Relaxed structures: C13H16Ru

Hydrostatic pressure was applied to C13H16Ru. The atoms and the lattice relaxed at each pressure.

C13H16Ru (P-1), at 6 GPa, relaxed in optB88-vdW (SIESTA):
{"group": "P-1", "cell": {"a": 7.163, "b": 7.661, "c": 8.01, "alpha": 90.95, "beta": 110.97, "gamma": 93.56}, "sites": [["C", "2i", 0.0053, 0.1873, 0.6285], ["C", "2i", 0.0282, 0.4603, 0.8103], ["C", "2i", 0.1004, 0.2944, 0.7903], ["C", "2i", 0.1416, 0.4782, 0.3332], ["C", "2i", 0.1589, 0.749, 0.5164], ["C", "2i", 0.2266, 0.5782, 0.4999], ["C", "2i", 0.2343, 0.3168, 0.2989], ["C", "2i", 0.2447, 0.9549, 0.1026], ["C", "2i", 0.2544, 0.8926, 0.9241], ["C", "2i", 0.3895, 0.7388, 0.9498], ["C", "2i", 0.4244, 0.963, 0.2651], ["C", "2i", 0.4387, 0.6745, 0.1403], ["C", "2i", 0.4699, 0.1955, 0.7123], ["H", "2i", 0.0535, 0.0539, 0.6208], ["H", "2i", 0.0936, 0.5377, 0.9389], ["H", "2i", 0.0984, 0.8514, 0.8323], ["H", "2i", 0.138, 0.0572, 0.0897], ["H", "2i", 0.1663, 0.1943, 0.3355], ["H", "2i", 0.2113, 0.3054, 0.1537], ["H", "2i", 0.2209, 0.2428, 0.904], ["H", "2i", 0.2363, 0.8328, 0.6382], ["H", "2i", 0.31, 0.0027, 0.8597], ["H", "2i", 0.3138, 0.6301, 0.8492], ["H", "2i", 0.3386, 0.2148, 0.5907], ["H", "2i", 0.3555, 0.5297, 0.6088], ["H", "2i", 0.3984, 0.3255, 0.3787], ["H", "2i", 0.4691, 0.068, 0.3721], ["H", "2i", 0.4702, 0.2189, 0.0756], ["H", "2i", 0.4978, 0.5422, 0.1601], ["Ru", "2i", 0.2291, 0.7412, 0.2679]]}
